Relaxed structures: HfSnS2Se2

Sheets with different numbers of (100) layers were taken from layered HfSnS2Se2, stacked as in the bulk. Indices refer to the conventional cell of the ordered crystal (Pm). On the hexagonal axes of the simpler crystal in which Sn and Hf aren't told apart, (100) is of the type {0001}. Each sheet stands free in vacuum, and its atoms and in-plane lattice relaxed.

A sheet of HfSnS2Se2 (Pm), 1 layer, relaxed in PBE+D3(BJ) (GPAW):
6
Lattice="3.6635 0 0 0 6.5473 0 0 0 16.0747" pbc="T T F"
S 1.832 1.119 6.48
S 0 4.316 6.553
Hf 0 6.538 7.752
Sn 1.832 3.329 8.126
Se 0 2.028 9.597
Se 1.832 5.585 9.558

A sheet of HfSnS2Se2 (Pm), 2 layers, relaxed in PBE+D3(BJ) (GPAW):
12
Lattice="3.6792 0 0 0 6.5326 0 0 0 22.0559" pbc="T T F"
S 1.84 1.091 6.475
S 0 4.295 6.541
Hf 0 6.523 7.764
Sn 1.84 3.326 8.103
Se 1.84 5.574 9.547
Se 0 2.072 9.57
S 1.84 1.214 12.489
S 0 4.409 12.535
Hf 0 0.086 13.761
Sn 1.84 3.434 14.109
Se 1.84 5.685 15.55
Se 0 2.158 15.575
